Relaxed structures: Pt4NiCu4

Films of Pt4NiCu4 with (001) faces were cut to different thicknesses. Each has the bulk's composition, and bare surfaces. Indices refer to the conventional cell of the ordered crystal (I4/mmm). The in-plane lattice was held at the bulk's, and all atoms relaxed.

Pt4NiCu4 (I4/mmm), relaxed in r2SCAN:
{"group": "I4/mmm", "cell": {"a": 8.07, "c": 3.659}, "sites": [["Cu", "8i", 0, 0.3394, 0], ["Ni", "2a", 0, 0, 0], ["Pt", "8h", 0.1654, 0.1654, 0.5]]}

The (001) surface of Pt4NiCu4 (I4/mmm), 3.7 Å film, spin-polarized, relaxed in PBEsol:
18
Lattice="8.0142 0 0 0 8.0142 0 0 0 14.827" pbc="T T F"
Pt 1.332 1.332 6.535
Pt 6.682 1.332 6.535
Pt 1.332 6.682 6.535
Pt 6.682 6.682 6.535
Cu 4.007 1.298 6.57
Cu 1.298 4.007 6.57
Ni 4.007 4.007 6.642
Cu 6.716 4.007 6.57
Cu 4.007 6.716 6.57
Ni 0 0 8.185
Cu 2.709 0 8.257
Cu 5.305 0 8.257
Cu 0 2.709 8.257
Pt 2.675 2.675 8.292
Pt 5.339 2.675 8.292
Cu 0 5.305 8.257
Pt 2.675 5.339 8.292
Pt 5.339 5.339 8.292

The (001) surface of Pt4NiCu4 (I4/mmm), 3.7 Å film, spin-polarized, relaxed in r2SCAN (doubtful):
18
Lattice="8.0695 0 0 0 8.0695 0 0 0 14.827" pbc="T T F"
Pt 1.353 1.353 6.507
Pt 6.717 1.353 6.507
Pt 1.353 6.717 6.507
Pt 6.717 6.717 6.507
Cu 4.035 1.305 6.582
Cu 1.305 4.035 6.582
Cu 6.765 4.035 6.582
Cu 4.035 6.765 6.582
Ni 4.035 4.035 6.726
Ni 0 0 8.101
Cu 2.73 0 8.245
Cu 5.34 0 8.245
Cu 0 2.73 8.245
Cu 0 5.34 8.245
Pt 2.682 2.682 8.32
Pt 5.387 2.682 8.32
Pt 2.682 5.387 8.32
Pt 5.387 5.387 8.32

The (001) surface of Pt4NiCu4 (I4/mmm), 5.5 Å film, spin-polarized, relaxed in PBEsol:
27
Lattice="8.0142 0 0 0 8.0142 0 0 0 16.654" pbc="T T F"
Pt 1.319 1.319 6.499
Pt 6.695 1.319 6.499
Pt 1.319 6.695 6.499
Pt 6.695 6.695 6.499
Cu 4.007 1.286 6.582
Cu 1.286 4.007 6.582
Cu 6.728 4.007 6.582
Cu 4.007 6.728 6.582
Ni 4.007 4.007 6.675
Ni 0 0 8.327
Cu 2.679 0 8.327
Cu 5.335 0 8.327
Cu 0 2.679 8.327
Pt 2.651 2.651 8.327
Pt 5.364 2.651 8.327
Cu 0 5.335 8.327
Pt 2.651 5.364 8.327
Pt 5.364 5.364 8.327
Ni 4.007 4.007 9.979
Cu 4.007 1.286 10.072
Cu 1.286 4.007 10.072
Cu 6.728 4.007 10.072
Cu 4.007 6.728 10.072
Pt 1.319 1.319 10.155
Pt 6.695 1.319 10.155
Pt 1.319 6.695 10.155
Pt 6.695 6.695 10.155

The (001) surface of Pt4NiCu4 (I4/mmm), 5.5 Å film, spin-polarized, relaxed in r2SCAN (doubtful):
27
Lattice="8.0695 0 0 0 8.0695 0 0 0 16.654" pbc="T T F"
Pt 1.326 1.326 6.465
Pt 6.744 1.326 6.465
Pt 1.326 6.744 6.465
Pt 6.744 6.744 6.465
Cu 4.035 1.269 6.61
Cu 1.269 4.035 6.61
Cu 6.801 4.035 6.61
Cu 4.035 6.801 6.61
Ni 4.035 4.035 6.702
Ni 0 0 8.327
Cu 2.67 0 8.327
Cu 5.399 0 8.327
Cu 0 2.67 8.327
Pt 2.659 2.659 8.327
Pt 5.411 2.659 8.327
Cu 0 5.399 8.327
Pt 2.659 5.411 8.327
Pt 5.411 5.411 8.327
Cu 4.035 1.269 10.044
Cu 1.269 4.035 10.044
Ni 4.035 4.035 9.952
Cu 6.801 4.035 10.044
Cu 4.035 6.801 10.044
Pt 1.326 1.326 10.189
Pt 6.744 1.326 10.189
Pt 1.326 6.744 10.189
Pt 6.744 6.744 10.189

The (001) surface of Pt4NiCu4 (I4/mmm), 7.3 Å film, relaxed in PBEsol:
36
Lattice="8.0142 0 0 0 8.0142 0 0 0 18.481" pbc="T T F"
Pt 1.315 1.315 6.529
Pt 6.699 1.315 6.529
Pt 1.315 6.699 6.529
Pt 6.699 6.699 6.529
Cu 4.007 1.271 6.574
Cu 1.271 4.007 6.574
Ni 4.007 4.007 6.63
Cu 6.743 4.007 6.574
Cu 4.007 6.743 6.574
Cu 2.7 0 8.332
Cu 5.314 0 8.332
Cu 0 2.7 8.332
Pt 2.669 2.669 8.3
Pt 5.345 2.669 8.3
Cu 0 5.314 8.332
Pt 2.669 5.345 8.3
Pt 5.345 5.345 8.3
Ni 0 0 8.366
Cu 4.007 1.307 10.149
Cu 1.307 4.007 10.149
Ni 4.007 4.007 10.115
Cu 6.707 4.007 10.149
Cu 4.007 6.707 10.149
Pt 1.338 1.338 10.181
Pt 6.676 1.338 10.181
Pt 1.338 6.676 10.181
Pt 6.676 6.676 10.181
Ni 0 0 11.851
Cu 2.736 0 11.907
Cu 5.278 0 11.907
Cu 0 2.736 11.907
Cu 0 5.278 11.907
Pt 2.692 2.692 11.952
Pt 5.322 2.692 11.952
Pt 2.692 5.322 11.952
Pt 5.322 5.322 11.952

The (001) surface of Pt4NiCu4 (I4/mmm), 7.3 Å film, relaxed in r2SCAN:
36
Lattice="8.0695 0 0 0 8.0695 0 0 0 18.481" pbc="T T F"
Pt 1.324 1.324 6.525
Pt 6.746 1.324 6.525
Pt 1.324 6.746 6.525
Pt 6.746 6.746 6.525
Cu 4.035 1.272 6.577
Cu 1.272 4.035 6.577
Ni 4.035 4.035 6.642
Cu 6.798 4.035 6.577
Cu 4.035 6.798 6.577
Cu 2.72 0 8.331
Cu 5.35 0 8.331
Cu 0 2.72 8.331
Pt 2.687 2.687 8.297
Pt 5.382 2.687 8.297
Cu 0 5.35 8.331
Pt 2.687 5.382 8.297
Pt 5.382 5.382 8.297
Ni 0 0 8.369
Cu 4.035 1.315 10.15
Cu 1.315 4.035 10.15
Ni 4.035 4.035 10.112
Cu 6.754 4.035 10.15
Cu 4.035 6.754 10.15
Pt 1.348 1.348 10.184
Pt 6.722 1.348 10.184
Pt 1.348 6.722 10.184
Pt 6.722 6.722 10.184
Ni 0 0 11.839
Cu 2.763 0 11.904
Cu 5.306 0 11.904
Cu 0 2.763 11.904
Cu 0 5.306 11.904
Pt 2.711 2.711 11.956
Pt 5.359 2.711 11.956
Pt 2.711 5.359 11.956
Pt 5.359 5.359 11.956
